Crystal record: Pu2Au2In (P4/mbm)

This crystal was modelled from Pu2Pd2In (P4/mbm) by replacing Pd by Au.

How was it computed?
The geometry is from PBEsol (our DFT code, 420 eV cutoff) under symmetry constraints. Single-point runs followed with the hybrid HSE06 (our DFT code).

Computing times, on virtual CPUs of a shared AMD EPYC server
Method | k-points | One run
PBEsol (our DFT code) | 4×4×8 | 1.7 min on 2 CPUs
r2SCAN-L (VASP) | 4×4×8 | not given
r2SCAN (our DFT code) | 4×4×8 | 2.1 min on 4 CPUs
HSE06 (our DFT code) | 4×4×8 | 13 min on 16 CPUs
One run is the wall time to compute the 10-atom cell from scratch, at fixed geometry with those k-points, plus any analysis of its bands, orbitals and charges, which differs between methods.

In compounds of U, Np and Pu the orbital moment opposes the spin and is usually the larger, so a spin moment doesn't compare with a measured moment. Several 5f metals to which DFT gives moments, such as δ-Pu and UAl2, really have no magnetic order. Spin-orbit coupling is strong in a 5f shell, and a method leaves it out unless its name or settings say otherwise. Energies that count from Pu use its fcc form with parallel spins, and not the stable α phase. PBEsol: Without a Hubbard U, the 5f levels lie too near the Fermi level, and PBEsol's volumes for magnetic 5f compounds are typically 4 to 5% below the measured ones. HSE06: A partly filled 5f shell can settle in one of several states, which need not be the lowest, nor the same in every cell. HSE06 tends to make a metal's bands too wide and its moments too large, so a GGA is often nearer to measurement. Bulk Pu2Au2In was computed with parallel spins. At its relaxed geometry under PBEsol, the lower of two antiparallel starts ends about 60 meV per magnetic atom lower, so the moment, gap and stability given are not the ground state's.

Where are the atoms?
data_Pu2Au2In
_symmetry_space_group_name_H-M 'P4/mbm'
_symmetry_Int_Tables_number 127
_cell_length_a 7.724
_cell_length_b 7.724
_cell_length_c 3.941
_cell_angle_alpha 90
_cell_angle_beta 90
_cell_angle_gamma 90
loop_
_atom_site_label
_atom_site_fract_x
_atom_site_fract_y
_atom_site_fract_z
Au1 0.371 0.129 0
In1 0 0 0
Pu1 0.1722 0.3278 0.5

What does the calculation predict?
Property | Method and value
Formation energy (eV/atom) | PBEsol gives −0.499
Spin moment per atom (μB) | PBEsol gives 2.23, HSE06 gives 2.17
Volume per atom (Å³) | PBEsol gives 23.51
Bulk modulus (GPa) | PBEsol gives 84

It has no band gap in PBEsol, and the states at the Fermi level are mainly Pu f. It has none in HSE06 either. In VASP, PBEsol gives a formation energy of −0.452 eV/atom. PBEsol+D3(BJ) in our DFT code disagrees on the formation energy, giving −0.263 eV/atom. r2SCAN in our DFT code disagrees on the formation energy, giving −0.679 eV/atom.

What is known of its stability?
At 0 K, PBEsol finds no imaginary vibration at the zone centre.